Relaxed structures: TiMo3S2Te6

One point defect at a time was put into TiMo3S2Te6: S vacancy (site 1 of 2); Mo-on-Te antisite (site 4 of 6). The perfect cell has 36 atoms. Its lattice was held, and the atoms relaxed.

A neutral S vacancy (site 1 of 2) in TiMo3S2Te6 (P3m1), 36-atom cell, relaxed in r2SCAN+rVV10 (doubtful: a reported test of magnetic order or of stability may not show what is said of it):
{"group": "P31m", "cell": {"a": 6.022, "c": 27.401}, "sites": [["Mo", "1a", 0, 0, 0.6142], ["Mo", "2b", "1/3", "2/3", 0.614], ["Mo", "3c", 0, 0.5676, 0.3739], ["Mo", "3c", 0, 0.6668, 0.8743], ["S", "2b", "1/3", "2/3", 0.3162], ["S", "3c", 0, 0.6676, 0.562], ["Te", "1a", 0, 0, 0.3782], ["Te", "1a", 0, 0, 0.8081], ["Te", "1a", 0, 0, 0.9409], ["Te", "2b", "1/3", "2/3", 0.4485], ["Te", "2b", "1/3", "2/3", 0.8081], ["Te", "2b", "1/3", "2/3", 0.9408], ["Te", "3c", 0, 0.6658, 0.0666], ["Te", "3c", 0, 0.6665, 0.6813], ["Te", "3c", 0, 0.668, 0.2019], ["Ti", "1a", 0, 0, 0.1335], ["Ti", "2b", "1/3", "2/3", 0.1346]]}

A neutral S vacancy (site 1 of 2) in TiMo3S2Te6 (P3m1), 36-atom cell, relaxed in rVV10 (doubtful: a reported test of magnetic order or of stability may not show what is said of it):
{"group": "P31m", "cell": {"a": 6.102, "c": 27.5}, "sites": [["Mo", "1a", 0, 0, 0.6131], ["Mo", "2b", "1/3", "2/3", 0.613], ["Mo", "3c", 0, 0.5666, 0.3739], ["Mo", "3c", 0, 0.6668, 0.8741], ["S", "2b", "1/3", "2/3", 0.3155], ["S", "3c", 0, 0.6678, 0.5606], ["Te", "1a", 0, 0, 0.3784], ["Te", "1a", 0, 0, 0.8069], ["Te", "1a", 0, 0, 0.9417], ["Te", "2b", "1/3", "2/3", 0.4497], ["Te", "2b", "1/3", "2/3", 0.8069], ["Te", "2b", "1/3", "2/3", 0.9416], ["Te", "3c", 0, 0.6657, 0.0665], ["Te", "3c", 0, 0.6665, 0.6814], ["Te", "3c", 0, 0.6683, 0.2037], ["Ti", "1a", 0, 0, 0.1341], ["Ti", "2b", "1/3", "2/3", 0.1355]]}

A neutral Mo-on-Te antisite (site 4 of 6) in TiMo3S2Te6 (P3m1), 36-atom cell, relaxed in r2SCAN+rVV10:
{"group": "P31m", "cell": {"a": 6.022, "c": 27.401}, "sites": [["Mo", "1a", 0, 0, 0.6105], ["Mo", "1a", 0, 0, 0.814], ["Mo", "2b", "1/3", "2/3", 0.6112], ["Mo", "3c", 0, 0.6667, 0.3729], ["Mo", "3c", 0, 0.6798, 0.8693], ["S", "1a", 0, 0, 0.3209], ["S", "2b", "1/3", "2/3", 0.3209], ["S", "3c", 0, 0.6658, 0.559], ["Te", "1a", 0, 0, 0.4404], ["Te", "1a", 0, 0, 0.9404], ["Te", "2b", "1/3", "2/3", 0.4403], ["Te", "2b", "1/3", "2/3", 0.8026], ["Te", "2b", "1/3", "2/3", 0.9378], ["Te", "3c", 0, 0.666, 0.0666], ["Te", "3c", 0, 0.6671, 0.2021], ["Te", "3c", 0, 0.6692, 0.6783], ["Ti", "1a", 0, 0, 0.134], ["Ti", "2b", "1/3", "2/3", 0.1347]]}

A neutral Mo-on-Te antisite (site 4 of 6) in TiMo3S2Te6 (P3m1), 36-atom cell, relaxed in rVV10:
{"group": "P31m", "cell": {"a": 6.102, "c": 27.5}, "sites": [["Mo", "1a", 0, 0, 0.6096], ["Mo", "1a", 0, 0, 0.8117], ["Mo", "2b", "1/3", "2/3", 0.6105], ["Mo", "3c", 0, 0.6667, 0.3731], ["Mo", "3c", 0, 0.6839, 0.8689], ["S", "1a", 0, 0, 0.3207], ["S", "2b", "1/3", "2/3", 0.3207], ["S", "3c", 0, 0.6656, 0.5579], ["Te", "1a", 0, 0, 0.4416], ["Te", "1a", 0, 0, 0.9418], ["Te", "2b", "1/3", "2/3", 0.4416], ["Te", "2b", "1/3", "2/3", 0.8017], ["Te", "2b", "1/3", "2/3", 0.9382], ["Te", "3c", 0, 0.6657, 0.0661], ["Te", "3c", 0, 0.6674, 0.2036], ["Te", "3c", 0, 0.6698, 0.6787], ["Ti", "1a", 0, 0, 0.1344], ["Ti", "2b", "1/3", "2/3", 0.1352]]}
